Relaxed structures: GdPtBi

In GdPtBi, one Bi atom in 8 was replaced by Mg, Sn or Sb. All runs used one cell of 24 atoms, in which the atoms and the lattice relaxed.

GdPtBi (F-43m), spin-polarized, relaxed in PBEsol (VASP):
{"group": "F-43m", "cell": {"a": 6.684}, "sites": [["Bi", "4a", 0, 0, 0], ["Gd", "4b", 0, 0, 0.5], ["Pt", "4d", 0.25, 0.25, 0.75]]}

Sn substituting for Bi in GdPtBi (F-43m), 1 in 8, spin-polarized, relaxed in PBEsol (VASP):
{"group": "F-43m", "cell": {"a": 13.352}, "sites": [["Bi", "4b", 0, 0, 0.5], ["Bi", "24g", 0.0008, 0.25, 0.25], ["Gd", "4c", 0.25, 0.25, 0.25], ["Gd", "4d", 0.25, 0.25, 0.75], ["Gd", "24f", 0, 0, 0.2487], ["Pt", "16e", 0.1222, 0.1222, 0.1222], ["Pt", "16e", 0.1255, 0.1255, 0.6255], ["Sn", "4a", 0, 0, 0]]}
